Relaxed structures: CsLuC2O6

A uniaxial stress strained CsLuC2O6 along [100]. Positive strain is tensile. Indices refer to the conventional cell of the ordered crystal (C2/c). The atoms and the rest of the lattice relaxed, so that the only stress is the imposed one.

CsLuC2O6 (C2/c), relaxed in r2SCAN (VASP):
{"group": "C2/c", "cell": {"a": 9.007, "b": 9.766, "c": 7.535, "beta": 113.23}, "sites": [["C", "8f", 0.2095, 0.3879, 0.7154], ["Cs", "4e", 0, 0.1043, 0.75], ["Lu", "4e", 0, 0.3462, 0.25], ["O", "8f", 0.0919, 0.3446, 0.5635], ["O", "8f", 0.1573, 0.1804, 0.2138], ["O", "8f", 0.1952, 0.4987, 0.7999]]}

CsLuC2O6 (C2/c), -2% uniaxial strain along [100], relaxed in r2SCAN (VASP):
{"group": "C2/c", "cell": {"a": 8.824, "b": 9.899, "c": 7.445, "beta": 111.86}, "sites": [["C", "8f", 0.2072, 0.3862, 0.7159], ["Cs", "4e", 0, 0.1026, 0.75], ["Lu", "4e", 0, 0.3473, 0.25], ["O", "8f", 0.0891, 0.3446, 0.5644], ["O", "8f", 0.1607, 0.1839, 0.2124], ["O", "8f", 0.1946, 0.4973, 0.7993]]}

CsLuC2O6 (C2/c), -2% uniaxial strain along [100], relaxed in PBEsol (VASP):
{"group": "C2/c", "cell": {"a": 8.797, "b": 9.884, "c": 7.403, "beta": 111.45}, "sites": [["C", "8f", 0.2078, 0.3884, 0.7143], ["Cs", "4e", 0, 0.1039, 0.75], ["Lu", "4e", 0, 0.3431, 0.25], ["O", "8f", 0.0916, 0.3418, 0.564], ["O", "8f", 0.1582, 0.1795, 0.2089], ["O", "8f", 0.1921, 0.4981, 0.2915]]}

CsLuC2O6 (C2/c), -1% uniaxial strain along [100], relaxed in r2SCAN (VASP):
{"group": "C2/c", "cell": {"a": 8.914, "b": 9.834, "c": 7.492, "beta": 112.55}, "sites": [["C", "8f", 0.2082, 0.3872, 0.7155], ["Cs", "4e", 0, 0.1034, 0.75], ["Lu", "4e", 0, 0.3463, 0.25], ["O", "8f", 0.0905, 0.3446, 0.5639], ["O", "8f", 0.159, 0.182, 0.213], ["O", "8f", 0.1946, 0.4983, 0.7992]]}

CsLuC2O6 (C2/c), -1% uniaxial strain along [100], relaxed in PBEsol (VASP):
{"group": "C2/c", "cell": {"a": 8.886, "b": 9.821, "c": 7.433, "beta": 112.09}, "sites": [["C", "8f", 0.2088, 0.389, 0.7145], ["Cs", "4e", 0, 0.1041, 0.75], ["Lu", "4e", 0, 0.3429, 0.25], ["O", "8f", 0.0925, 0.3418, 0.5641], ["O", "8f", 0.1567, 0.1782, 0.2097], ["O", "8f", 0.1927, 0.4975, 0.2928]]}

CsLuC2O6 (C2/c), +1% uniaxial strain along [100], relaxed in r2SCAN (VASP):
{"group": "C2/c", "cell": {"a": 9.095, "b": 9.699, "c": 7.573, "beta": 113.81}, "sites": [["C", "8f", 0.2107, 0.3883, 0.7154], ["Cs", "4e", 0, 0.105, 0.75], ["Lu", "4e", 0, 0.3464, 0.25], ["O", "8f", 0.0934, 0.3445, 0.5631], ["O", "8f", 0.1558, 0.1793, 0.2143], ["O", "8f", 0.1957, 0.4988, 0.8009]]}

CsLuC2O6 (C2/c), +1% uniaxial strain along [100], relaxed in PBEsol (VASP):
{"group": "C2/c", "cell": {"a": 9.066, "b": 9.692, "c": 7.506, "beta": 113.38}, "sites": [["C", "8f", 0.2111, 0.3904, 0.7145], ["Cs", "4e", 0, 0.1055, 0.75], ["Lu", "4e", 0, 0.3424, 0.25], ["O", "8f", 0.095, 0.3419, 0.5637], ["O", "8f", 0.1537, 0.1752, 0.2112], ["O", "8f", 0.1938, 0.4966, 0.2948]]}

CsLuC2O6 (C2/c), +2% uniaxial strain along [100], relaxed in r2SCAN (VASP):
{"group": "C2/c", "cell": {"a": 9.185, "b": 9.63, "c": 7.619, "beta": 114.43}, "sites": [["C", "8f", 0.212, 0.3887, 0.7153], ["Cs", "4e", 0, 0.1061, 0.75], ["Lu", "4e", 0, 0.3465, 0.25], ["O", "8f", 0.0951, 0.3444, 0.5626], ["O", "8f", 0.1543, 0.178, 0.2147], ["O", "8f", 0.196, 0.4989, 0.8015]]}

CsLuC2O6 (C2/c), +2% uniaxial strain along [100], relaxed in PBEsol (VASP):
{"group": "C2/c", "cell": {"a": 9.156, "b": 9.626, "c": 7.547, "beta": 114.0}, "sites": [["C", "8f", 0.2123, 0.3909, 0.7145], ["Cs", "4e", 0, 0.1065, 0.75], ["Lu", "4e", 0, 0.3423, 0.25], ["O", "8f", 0.0964, 0.3418, 0.5633], ["O", "8f", 0.1522, 0.1738, 0.2118], ["O", "8f", 0.1941, 0.4962, 0.2956]]}

CsLuC2O6 (C2/c), +2% uniaxial strain along [100], other dimensions held, relaxed in r2SCAN (VASP):
{"group": "C2/c", "cell": {"a": 9.184, "b": 9.766, "c": 7.55, "beta": 113.6}, "sites": [["C", "8f", 0.2109, 0.3886, 0.7138], ["Cs", "4e", 0, 0.1048, 0.75], ["Lu", "4e", 0, 0.3451, 0.25], ["O", "8f", 0.0952, 0.3423, 0.5631], ["O", "8f", 0.156, 0.177, 0.2151], ["O", "8f", 0.1937, 0.4996, 0.7959]]}

CsLuC2O6 (C2/c), +2% uniaxial strain along [100], other dimensions held, relaxed in PBEsol (VASP):
{"group": "C2/c", "cell": {"a": 9.156, "b": 9.756, "c": 7.489, "beta": 113.16}, "sites": [["C", "8f", 0.2112, 0.391, 0.7123], ["Cs", "4e", 0, 0.1056, 0.75], ["Lu", "4e", 0, 0.3409, 0.25], ["O", "8f", 0.097, 0.3398, 0.5634], ["O", "8f", 0.1539, 0.1725, 0.2127], ["O", "8f", 0.1915, 0.4956, 0.2889]]}
